Relaxed structures from a DFT study of P on Cd's site in CdSe (P63mc)

They can include metastable forms and reference structures, such as a clean host or a free molecule. Learned potentials proposed many of the starting structures, and made any amorphous part.

A periodic cell (Cd23PSe24, charge +1), relaxed in r2SCAN+rVV10:
48
Lattice="8.6326 0 -7.0431 -4.3163 7.476 -7.0431 4.3163 7.476 7.0431" pbc="T T T"
Cd 2.16 8.721 -10.513
Cd 6.484 8.703 -10.482
Se 4.306 4.96 -7.931
Se 6.479 8.648 -7.856
Se 2.096 8.714 -7.878
P 8.588 2.464 -7.051
Cd 6.48 6.128 -7.022
Cd 2.145 6.203 -7.035
Cd 4.304 9.935 -7.021
Cd 8.631 9.948 -7.041
Cd 6.506 13.717 -7.023
Se 4.324 2.462 -4.398
Se -2.154 6.233 -4.385
Se 2.158 6.209 -4.39
Se 6.495 6.187 -4.392
Se -0.02 9.945 -4.375
Se 4.312 9.954 -4.377
Se 8.626 9.961 -4.399
Se 6.483 13.724 -4.391
Se 8.659 2.471 -4.316
Cd -0.002 4.929 -3.641
Cd 6.476 8.693 -3.551
Cd 4.321 4.963 -3.546
Cd 2.15 8.707 -3.53
Cd -0.007 12.444 -3.526
Cd 4.327 12.46 -3.541
Cd 8.632 12.453 -3.536
Cd 8.629 4.961 -3.449
Se 1.966 1.354 -0.873
Se 0.004 4.739 -0.916
Se 4.321 4.97 -0.899
Se 2.117 8.638 -0.886
Se 6.496 8.7 -0.9
Se 10.911 8.787 -0.943
Se -0.009 12.445 -0.881
Se 4.282 12.483 -0.889
Se 8.65 4.983 -0.817
Cd 4.291 9.944 -0.115
Cd 4.275 2.52 0.043
Cd 2.158 6.15 0.013
Cd 6.466 6.222 0.02
Cd 8.633 9.96 -0.001
Cd 2.115 13.706 0.018
Se 4.31 9.935 2.54
Se 2.136 6.186 2.646
Se 6.462 6.22 2.665
Cd 2.163 8.702 3.404
Cd 6.45 8.725 3.451

A periodic cell (Cd47PSe48, atomic moments summing to 0.5 μB), relaxed in r2SCAN+rVV10:
96
Lattice="0 0 14.0861 12.9489 7.476 0 0 14.9521 0" pbc="T T T"
Cd 4.328 2.587 0.032
Cd 8.624 10.046 0.021
Cd 6.476 13.714 0.002
P 0.001 1.38 0.409
Se 0.013 2.512 2.577
Se 6.465 6.235 2.644
Se 10.778 6.224 2.616
Se 2.18 6.262 2.594
Se 4.321 9.976 2.642
Se 2.162 13.697 2.638
Se 10.761 13.733 2.589
Se 12.945 17.449 2.633
Se 8.622 17.451 2.64
Se 4.295 2.497 2.669
Se 8.652 9.971 2.66
Se 6.476 13.71 2.65
Cd 12.945 12.566 3.445
Cd 4.3 5 3.529
Cd 8.622 4.99 3.52
Cd 2.157 8.734 3.516
Cd 6.478 8.728 3.518
Cd 10.806 8.698 3.522
Cd 4.322 12.462 3.531
Cd 8.642 12.472 3.527
Cd 2.151 16.169 3.548
Cd 6.47 16.204 3.525
Cd 10.785 16.204 3.513
Cd 12.938 19.94 3.506
Se 12.947 12.461 6.097
Se 2.154 1.254 6.184
Se 4.304 4.996 6.175
Se 8.629 4.993 6.168
Se 2.156 8.725 6.164
Se 6.477 8.736 6.165
Se 10.795 8.729 6.162
Se 4.313 12.47 6.179
Se 8.64 12.473 6.174
Se 6.465 16.21 6.171
Se 10.79 16.198 6.161
Se 12.947 19.948 6.158
Cd 2.131 6.231 7.05
Cd 6.467 6.242 7.038
Cd 10.79 6.236 7.047
Cd 4.312 9.972 7.046
Cd 8.635 9.98 7.045
Cd 12.944 9.995 7.039
Cd 6.478 13.715 7.047
Cd 8.633 17.448 7.038
Cd 12.946 17.452 7.033
Cd 4.314 2.507 7.06
Cd 2.152 13.71 7.059
Cd 10.814 13.705 7.052
Se 4.299 2.501 9.711
Se 2.125 6.233 9.694
Se 6.461 6.244 9.684
Se 10.789 6.248 9.697
Se 4.314 9.98 9.692
Se 8.643 9.975 9.695
Se 12.942 10.058 9.675
Se 2.153 13.731 9.709
Se 6.482 13.716 9.692
Se 10.822 13.706 9.695
Se 8.628 17.45 9.685
Se 12.947 17.454 9.678
Cd 2.1 1.286 10.536
Cd 8.62 4.994 10.548
Cd 10.833 8.754 10.532
Cd 4.297 5.006 10.564
Cd 2.155 8.727 10.564
Cd 6.477 8.736 10.565
Cd 4.321 12.474 10.566
Cd 8.65 12.476 10.562
Cd 6.469 16.209 10.568
Cd 10.79 16.201 10.56
Cd 12.945 19.936 10.566
Cd 0.002 5.041 10.763
Se 2.129 1.292 13.239
Se 4.274 5.046 13.207
Se 8.586 4.958 13.196
Se 2.145 8.707 13.208
Se 6.5 8.744 13.214
Se 10.794 8.74 13.218
Se 4.323 12.449 13.212
Se 8.652 12.513 13.206
Se 6.428 16.21 13.216
Se 10.789 16.183 13.204
Se 12.941 19.95 13.21
Se 12.94 12.16 13.33
Cd 1.993 6.181 14.012
Cd 10.739 6.206 14.046
Cd 10.93 13.655 14.004
Cd 6.452 6.25 14.082
Cd 4.306 9.95 14.079
Cd 2.171 13.707 14.074
Cd 8.624 17.414 14.077
Cd 12.942 17.449 14.067

A periodic cell (Cd23PSe24, charge +3), relaxed in HSE06:
48
Lattice="8.6326 0 -7.0431 -4.3163 7.476 -7.0431 4.3163 7.476 7.0431" pbc="T T T"
Se 2.124 8.732 -7.975
Se 6.452 8.699 -7.975
Se 4.263 4.988 -7.93
P 8.629 2.493 -7.038
Cd 2.122 6.25 -7.015
Cd 6.348 6.241 -7.029
Cd 8.612 9.915 -7.013
Cd 4.296 9.955 -7.027
Cd 6.51 13.567 -7.027
Cd 4.228 2.599 -6.922
Se 8.647 2.502 -4.773
Se 2.139 6.248 -4.369
Se 6.454 6.253 -4.425
Se 8.643 9.948 -4.367
Se 0.035 9.99 -4.424
Se 4.322 9.978 -4.394
Se 6.484 13.691 -4.425
Se 4.292 2.524 -4.311
Se -2.153 6.198 -4.311
Cd 6.396 1.181 -3.563
Cd 0.035 4.921 -3.614
Cd 8.611 5.109 -3.564
Cd -2.026 8.688 -3.559
Cd 4.304 5.043 -3.517
Cd 2.18 8.733 -3.507
Cd 6.469 8.738 -3.511
Cd 8.607 12.427 -3.522
Cd 0.065 12.455 -3.517
Cd 4.33 12.456 -3.505
Se 4.346 5.018 -0.883
Se 8.643 4.975 -0.936
Se 2.112 8.647 -0.867
Se 6.535 8.722 -0.87
Se 0.01 12.403 -0.883
Se 4.277 12.503 -0.864
Se 1.821 1.396 -0.736
Se 0.015 4.62 -0.741
Se 11.101 8.92 -0.729
Cd 4.302 9.951 -0.122
Cd 4.37 2.584 0.013
Cd 6.511 6.241 0.029
Cd 2.283 6.228 0.124
Cd 2.099 13.57 0.122
Se 4.325 9.967 2.551
Se 2.201 6.245 2.737
Se 6.507 6.251 2.676
Cd 6.418 8.735 3.439
Cd 2.208 8.778 3.434

A periodic cell (Cd23PSe24, charge +2, net moment 1 μB), relaxed in HSE06:
48
Lattice="8.6326 0 -7.0431 -4.3163 7.476 -7.0431 4.3163 7.476 7.0431" pbc="T T T"
Se 4.281 4.99 -7.914
Se 2.098 8.745 -7.927
Se 6.447 8.693 -7.918
Cd 4.286 2.55 -6.977
P 8.602 2.497 -7.021
Cd 2.128 6.248 -7.02
Cd 6.417 6.204 -7.023
Cd 8.605 9.949 -7.015
Cd 4.284 9.965 -7.017
Cd 6.489 13.665 -7.013
Se 8.641 2.496 -4.539
Se 2.144 6.245 -4.371
Se 6.467 6.238 -4.403
Se -0.002 9.984 -4.392
Se 4.311 9.987 -4.379
Se 8.63 9.968 -4.367
Se 6.474 13.721 -4.395
Se 4.3 2.504 -4.344
Se -2.164 6.233 -4.339
Cd 0.011 4.953 -3.597
Cd 6.441 1.23 -3.518
Cd 4.308 5.014 -3.524
Cd 8.61 5.037 -3.514
Cd -2.107 8.718 -3.503
Cd 2.162 8.736 -3.51
Cd 6.463 8.731 -3.514
Cd 0.016 12.467 -3.512
Cd 4.317 12.476 -3.504
Cd 8.612 12.455 -3.512
Se 4.315 5.008 -0.88
Se 8.635 4.997 -0.881
Se 2.108 8.672 -0.863
Se 6.512 8.732 -0.866
Se -0.019 12.444 -0.87
Se 4.263 12.519 -0.859
Se 1.871 1.395 -0.788
Se 0.001 4.719 -0.818
Se 10.999 8.857 -0.812
Cd 4.293 9.973 -0.093
Cd 4.304 2.567 0.037
Cd 6.474 6.247 0.028
Cd 2.2 6.215 0.068
Cd 2.085 13.662 0.079
Se 4.303 9.978 2.572
Se 2.156 6.237 2.697
Se 6.474 6.254 2.679
Cd 6.42 8.749 3.452
Cd 2.178 8.755 3.451

A periodic cell (Cd23PSe24, charge +1), relaxed in HSE06:
48
Lattice="8.6326 0 -7.0431 -4.3163 7.476 -7.0431 4.3163 7.476 7.0431" pbc="T T T"
Cd 4.335 5.005 -10.608
Cd 2.183 8.714 -10.591
Se 4.334 5.043 -7.954
Se 2.073 8.761 -7.953
Se 6.453 8.786 -7.962
Cd 6.584 6.252 -7.182
Cd 4.269 9.956 -7.054
Cd 2.176 6.263 -7.04
Cd 4.335 2.636 -6.926
P 8.622 1.017 -6.505
Se 8.627 2.492 -4.728
Se 6.408 6.317 -4.495
Se 6.501 13.733 -4.485
Se -2.135 6.263 -4.411
Se 2.157 6.289 -4.402
Se -0.003 9.988 -4.388
Se 4.331 10.034 -4.419
Se 8.689 9.971 -4.378
Se 4.308 2.519 -4.299
Cd 8.606 5.268 -3.636
Cd 4.349 12.528 -3.552
Cd 4.306 5.054 -3.511
Cd -2.174 8.739 -3.547
Cd 2.193 8.768 -3.52
Cd 6.488 8.778 -3.534
Cd 0.026 12.467 -3.507
Cd 0.027 5.133 -3.34
Se 8.566 4.965 -1.004
Se 4.274 5.069 -0.873
Se 2.174 8.757 -0.878
Se 6.588 8.771 -0.875
Se -0.003 12.495 -0.874
Se 4.354 12.488 -0.918
Se 1.877 1.356 -0.759
Se -0.007 4.803 -0.781
Se 11.04 8.84 -0.758
Cd 2.011 6.245 -0.069
Cd 10.702 6.187 -0.102
Cd 4.301 2.627 0.048
Cd 6.46 6.273 -0.014
Cd 0.009 9.991 -0.003
Cd 4.365 9.978 -0.046
Cd 2.214 13.671 -0.014
Se 2.224 6.301 2.628
Se 6.479 6.277 2.647
Se 4.353 10.143 2.599
Cd 2.297 8.8 3.436
Cd 6.377 8.771 3.446

A periodic cell (Cd23PSe24, net moment 1 μB), relaxed in HSE06:
48
Lattice="8.6326 0 -7.0431 -4.3163 7.476 -7.0431 4.3163 7.476 7.0431" pbc="T T T"
Cd 4.326 5.006 -10.574
Cd 2.172 8.75 -10.513
Se 4.298 4.985 -7.923
Se 2.138 8.734 -7.877
Se 6.466 8.726 -7.888
Cd -2.144 6.332 -7.084
Cd -0.093 9.905 -7.053
Cd 2.146 6.232 -7.034
Cd 6.447 6.229 -7.031
Cd 4.305 9.993 -7.036
Cd 8.627 9.983 -7.041
P 8.107 2.772 -6.841
Se 4.327 2.481 -4.396
Se -2.14 6.225 -4.411
Se 2.165 6.225 -4.382
Se 6.484 6.216 -4.391
Se 0.02 9.975 -4.392
Se 4.328 9.976 -4.385
Se 8.641 9.981 -4.394
Se 6.485 13.745 -4.391
Se 8.679 2.485 -4.312
Cd 0 4.931 -3.608
Cd 4.322 4.969 -3.514
Cd 8.625 4.984 -3.46
Cd -2.095 8.698 -3.488
Cd 2.168 8.726 -3.517
Cd 6.487 8.715 -3.539
Cd 0.006 12.461 -3.509
Cd 4.331 12.475 -3.52
Cd 2.212 1.23 -3.399
Se -0.057 4.917 -0.908
Se 4.319 4.95 -0.869
Se 2.122 8.668 -0.867
Se 6.446 8.704 -0.894
Se 10.768 8.795 -0.934
Se 0.015 12.477 -0.864
Se 4.304 12.463 -0.872
Se 1.995 1.342 -0.805
Se 8.647 5.03 -0.824
Cd 2.16 6.162 0.005
Cd 6.448 6.23 0.031
Cd 10.834 6.277 0.01
Cd 4.284 9.955 -0.037
Cd 8.569 9.974 0.005
Se 2.145 6.21 2.648
Se 4.378 9.925 2.607
Se 6.477 6.242 2.67
Cd 2.195 8.732 3.421

A periodic cell (Cd23PSe24, charge -1), relaxed in HSE06:
48
Lattice="8.6326 0 -7.0431 -4.3163 7.476 -7.0431 4.3163 7.476 7.0431" pbc="T T T"
Cd 2.236 8.684 -10.621
Cd 4.309 5.018 -10.507
Se 2.227 8.72 -7.97
Se 4.233 5.064 -7.879
Se 6.53 8.795 -7.898
Cd 6.512 6.258 -7.16
Cd 4.378 2.558 -7.097
Cd 1.957 6.22 -7.073
Cd 4.341 9.966 -7.029
Cd -3.009 6.724 -6.694
Se 8.728 2.407 -4.548
Se 4.429 2.537 -4.452
Se 6.49 6.295 -4.471
Se 2.17 6.27 -4.408
Se 0.052 10.011 -4.426
Se 4.354 10.048 -4.388
Se 8.701 9.994 -4.356
Se 6.455 13.666 -4.443
Se -2.127 6.223 -4.284
Cd 8.652 4.984 -3.733
Cd 2.233 1.318 -3.598
Cd 4.354 5.028 -3.572
Cd -2.077 8.726 -3.483
Cd 2.206 8.761 -3.528
Cd 6.506 8.762 -3.534
Cd 0.088 5.006 -3.366
Cd 4.314 12.518 -3.352
Se 8.477 4.904 -1.05
Se 2.511 1.236 -1.007
Se 4.296 5.092 -0.926
Se 2.219 8.754 -0.884
Se 6.493 8.802 -0.885
Se -0.13 12.419 -0.917
Se -0.04 4.883 -0.785
Se 10.786 8.602 -0.827
Se 4.043 12.583 -0.768
Cd 10.588 6.086 -0.074
Cd 2.035 6.244 -0.077
Cd 4.471 2.638 -0.031
Cd 6.458 6.299 -0.043
Cd 0.092 9.973 0.042
Cd 4.351 10.113 -0.018
P 0.182 1.628 0.145
Se 2.201 6.273 2.6
Se 6.52 6.273 2.594
Se 4.367 10.017 2.647
Cd 4.369 5.037 3.482
Cd 2.244 8.742 3.566

A periodic cell (Cd23PSe24, charge +3), relaxed in DD-RSH-CAM:
48
Lattice="8.6326 0 -7.0431 -4.3163 7.476 -7.0431 4.3163 7.476 7.0431" pbc="T T T"
Se 2.124 8.734 -7.978
Se 6.451 8.698 -7.978
Se 4.265 4.987 -7.929
P 8.629 2.493 -7.037
Cd 6.354 6.238 -7.033
Cd 2.123 6.251 -7.015
Cd 8.61 9.915 -7.013
Cd 4.296 9.955 -7.027
Cd 6.511 13.574 -7.031
Cd 4.236 2.597 -6.922
Se 8.647 2.501 -4.786
Se 2.138 6.247 -4.368
Se 6.456 6.251 -4.428
Se 8.645 9.947 -4.366
Se 0.033 9.989 -4.427
Se 4.322 9.978 -4.393
Se 6.485 13.693 -4.427
Se 4.293 2.523 -4.309
Se -2.153 6.199 -4.308
Cd 6.401 1.184 -3.566
Cd 0.034 4.92 -3.608
Cd 8.611 5.103 -3.567
Cd -2.032 8.691 -3.562
Cd 4.305 5.043 -3.517
Cd 2.178 8.734 -3.507
Cd 6.47 8.737 -3.511
Cd 8.606 12.427 -3.522
Cd 0.065 12.455 -3.517
Cd 4.331 12.457 -3.504
Se 4.344 5.017 -0.882
Se 8.645 4.974 -0.939
Se 2.11 8.644 -0.865
Se 6.54 8.722 -0.868
Se 0.01 12.405 -0.882
Se 4.275 12.506 -0.863
Se 1.811 1.401 -0.731
Se 0.015 4.608 -0.736
Se 11.111 8.926 -0.724
Cd 4.302 9.951 -0.123
Cd 4.365 2.581 0.01
Cd 6.512 6.239 0.028
Cd 2.277 6.224 0.124
Cd 2.097 13.577 0.122
Se 4.325 9.967 2.551
Se 2.199 6.245 2.739
Se 6.507 6.253 2.677
Cd 6.417 8.736 3.445
Cd 2.209 8.778 3.439

A periodic cell (Cd23PSe24, charge +2, net moment 1 μB), relaxed in DD-RSH-CAM:
48
Lattice="8.6326 0 -7.0431 -4.3163 7.476 -7.0431 4.3163 7.476 7.0431" pbc="T T T"
Se 4.282 4.99 -7.913
Se 2.097 8.746 -7.928
Se 6.446 8.691 -7.919
Cd 4.292 2.549 -6.977
P 8.603 2.497 -7.019
Cd 2.128 6.249 -7.02
Cd 6.42 6.201 -7.026
Cd 8.604 9.949 -7.015
Cd 4.284 9.965 -7.017
Cd 6.49 13.67 -7.015
Se 8.641 2.496 -4.552
Se 2.142 6.244 -4.37
Se 6.468 6.237 -4.405
Se -0.003 9.983 -4.394
Se 4.311 9.987 -4.378
Se 8.631 9.967 -4.366
Se 6.475 13.722 -4.396
Se 4.3 2.503 -4.344
Se -2.163 6.234 -4.338
Cd 0.01 4.952 -3.593
Cd 6.443 1.231 -3.52
Cd 4.308 5.014 -3.524
Cd 8.61 5.034 -3.516
Cd -2.109 8.719 -3.506
Cd 2.16 8.737 -3.509
Cd 6.464 8.73 -3.514
Cd 0.015 12.467 -3.511
Cd 4.317 12.476 -3.504
Cd 8.612 12.455 -3.512
Se 4.314 5.007 -0.879
Se 8.637 4.997 -0.882
Se 2.106 8.67 -0.862
Se 6.515 8.732 -0.865
Se -0.019 12.445 -0.869
Se 4.261 12.522 -0.857
Se 1.86 1.401 -0.784
Se 0.001 4.706 -0.814
Se 11.01 8.864 -0.808
Cd 4.293 9.973 -0.094
Cd 4.3 2.564 0.034
Cd 6.474 6.246 0.028
Cd 2.196 6.211 0.068
Cd 2.084 13.668 0.078
Se 4.303 9.977 2.572
Se 2.155 6.237 2.698
Se 6.474 6.256 2.68
Cd 6.419 8.75 3.456
Cd 2.179 8.755 3.454

A periodic cell (Cd23PSe24, charge +1), relaxed in DD-RSH-CAM:
48
Lattice="8.6326 0 -7.0431 -4.3163 7.476 -7.0431 4.3163 7.476 7.0431" pbc="T T T"
Cd 4.334 5.004 -10.609
Cd 6.456 8.743 -10.591
Se 4.334 5.043 -7.954
Se 2.069 8.763 -7.953
Se 6.452 8.785 -7.962
Cd 6.586 6.248 -7.182
Cd 4.268 9.956 -7.054
Cd 2.177 6.264 -7.04
Cd 4.345 2.634 -6.926
P 8.622 1.016 -6.505
Se 8.626 2.492 -4.744
Se 6.408 6.315 -4.496
Se 6.502 13.737 -4.488
Se -2.135 6.266 -4.411
Se 2.156 6.287 -4.401
Se -0.004 9.987 -4.39
Se 4.331 10.036 -4.419
Se 8.692 9.967 -4.377
Se 4.307 2.517 -4.298
Cd 8.606 5.256 -3.645
Cd 4.349 12.531 -3.553
Cd 6.501 1.242 -3.548
Cd 4.306 5.053 -3.51
Cd 2.192 8.768 -3.52
Cd 6.487 8.778 -3.533
Cd 0.026 12.467 -3.508
Cd 0.025 5.129 -3.337
Se 8.565 4.963 -1.011
Se 4.274 5.069 -0.872
Se 2.173 8.755 -0.876
Se 6.595 8.772 -0.873
Se -0.003 12.5 -0.873
Se 4.355 12.489 -0.918
Se 1.864 1.364 -0.755
Se -0.007 4.787 -0.774
Se 11.053 8.848 -0.754
Cd 2.01 6.24 -0.066
Cd 10.7 6.191 -0.105
Cd 4.292 2.624 0.045
Cd 6.461 6.272 -0.014
Cd 0.008 9.993 -0.003
Cd 4.367 9.978 -0.047
Cd 2.215 13.675 -0.015
Se 2.224 6.303 2.631
Se 6.478 6.281 2.649
Se 4.353 10.145 2.598
Cd 2.3 8.802 3.443
Cd 6.375 8.773 3.454

A periodic cell (Cd23PSe24, net moment 1 μB), relaxed in DD-RSH-CAM:
48
Lattice="8.6326 0 -7.0431 -4.3163 7.476 -7.0431 4.3163 7.476 7.0431" pbc="T T T"
Cd 4.326 5.006 -10.575
Cd 2.173 8.751 -10.514
Se 4.299 4.985 -7.923
Se 2.136 8.735 -7.877
Se 6.466 8.725 -7.889
Cd -2.146 6.335 -7.083
Cd 2.147 6.232 -7.034
Cd 6.449 6.227 -7.032
Cd 4.305 9.994 -7.037
Cd 8.628 9.984 -7.041
P 8.105 2.773 -6.839
Se 4.327 2.48 -4.396
Se -2.139 6.224 -4.411
Se 2.164 6.225 -4.38
Se 6.484 6.215 -4.392
Se 0.02 9.975 -4.392
Se 4.328 9.976 -4.385
Se 8.642 9.981 -4.393
Se 6.485 13.745 -4.392
Se 8.679 2.486 -4.321
Cd 0 4.929 -3.605
Cd 4.322 4.968 -3.514
Cd 8.626 4.983 -3.46
Cd -2.096 8.698 -3.492
Cd 2.168 8.725 -3.516
Cd 6.487 8.714 -3.539
Cd 0.005 12.462 -3.509
Cd 4.331 12.475 -3.521
Cd 2.209 1.232 -3.397
Se -0.056 4.907 -0.906
Se 4.319 4.949 -0.868
Se 2.122 8.666 -0.865
Se 6.448 8.704 -0.894
Se 10.777 8.8 -0.932
Se 0.016 12.478 -0.863
Se 4.302 12.464 -0.871
Se 1.985 1.348 -0.801
Se 8.649 5.032 -0.823
Cd 4.22 2.43 -0.01
Cd 2.157 6.159 0.004
Cd 6.449 6.231 0.032
Cd 10.836 6.28 0.009
Cd 4.284 9.955 -0.037
Cd 8.572 9.974 0.004
Se 2.145 6.21 2.648
Se 4.379 9.924 2.606
Se 6.477 6.243 2.671
Cd 2.197 8.732 3.423

A periodic cell (Cd23PSe24, charge -1), relaxed in DD-RSH-CAM:
48
Lattice="8.6326 0 -7.0431 -4.3163 7.476 -7.0431 4.3163 7.476 7.0431" pbc="T T T"
Cd 2.237 8.685 -10.624
Cd 4.31 5.017 -10.505
Se 2.227 8.72 -7.971
Se 4.229 5.065 -7.877
Se 6.531 8.795 -7.897
Cd 6.511 6.256 -7.161
Cd 4.383 2.558 -7.097
Cd 1.952 6.222 -7.072
Cd 4.341 9.966 -7.029
Cd -2.998 6.717 -6.697
Se 8.728 2.406 -4.56
Se 4.43 2.537 -4.452
Se 6.49 6.295 -4.472
Se 2.169 6.269 -4.407
Se 0.052 10.011 -4.425
Se 8.702 9.993 -4.354
Se 4.354 10.051 -4.387
Se 6.455 13.664 -4.443
Se -2.124 6.221 -4.281
Cd 8.652 4.981 -3.739
Cd 2.232 1.317 -3.598
Cd 4.355 5.028 -3.573
Cd -2.079 8.727 -3.485
Cd 2.206 8.761 -3.528
Cd 6.506 8.762 -3.534
Cd 0.088 5.003 -3.363
Cd 4.312 12.52 -3.35
Se 8.476 4.903 -1.056
Se 2.503 1.24 -1.004
Se 4.295 5.093 -0.926
Se 2.22 8.752 -0.884
Se 6.494 8.806 -0.884
Se -0.131 12.417 -0.919
Se -0.041 4.874 -0.78
Se 10.795 8.606 -0.823
Se 4.033 12.587 -0.763
Cd 10.588 6.087 -0.075
Cd 2.035 6.241 -0.075
Cd 4.469 2.637 -0.031
Cd 6.458 6.301 -0.046
Cd 0.093 9.973 0.042
Cd 4.349 10.115 -0.018
P 0.181 1.631 0.143
Se 2.201 6.275 2.601
Se 6.521 6.273 2.592
Se 4.368 10.017 2.646
Cd 4.369 5.037 3.48
Cd 2.246 8.744 3.568

A periodic cell (Cd23PSe24, atomic moments summing to 0.5 μB), relaxed in r2SCAN+rVV10:
48
Lattice="8.6326 0 -7.0431 -4.3163 7.476 -7.0431 4.3163 7.476 7.0431" pbc="T T T"
Cd 4.337 4.998 -10.556
Cd 2.169 8.716 -10.504
Cd 6.453 8.716 -10.511
Se 4.342 5.008 -7.909
Se 2.097 8.713 -7.869
Se 6.468 8.706 -7.875
Cd 6.579 6.181 -7.06
Cd 4.364 2.525 -7.041
Cd 2.165 6.206 -7.011
Cd 4.291 9.945 -7.036
Cd 8.636 9.954 -7.031
Cd 6.487 13.686 -7.033
P 8.64 1.877 -6.837
Se 4.346 2.493 -4.393
Se -2.145 6.246 -4.402
Se 2.15 6.23 -4.372
Se 6.462 6.247 -4.399
Se -0.03 9.958 -4.386
Se 4.31 9.979 -4.385
Se 8.637 9.978 -4.38
Se 6.493 13.724 -4.393
Se 8.625 2.536 -4.305
Cd 4.318 4.99 -3.51
Cd 8.627 5.057 -3.487
Cd 2.147 8.728 -3.519
Cd 6.471 8.729 -3.515
Cd 4.323 12.48 -3.541
Cd -0.008 5.044 -3.392
Se 2.12 1.202 -0.931
Se 4.284 4.994 -0.867
Se 2.158 8.703 -0.871
Se 6.527 8.712 -0.864
Se 10.853 8.702 -0.922
Se 0.001 12.442 -0.879
Se 4.341 12.442 -0.896
Se -0.006 4.767 -0.801
Se 8.632 4.976 -0.841
Cd 4.253 2.515 0.017
Cd 2.048 6.185 -0.045
Cd 6.457 6.213 0.003
Cd 4.338 9.943 -0.035
Cd 2.18 13.652 -0.001
Se 2.159 6.247 2.626
Se 6.456 6.228 2.65
Se 4.33 10.055 2.608
Cd 2.211 8.749 3.428
Cd 6.452 8.749 3.423
Cd 4.294 4.979 3.515
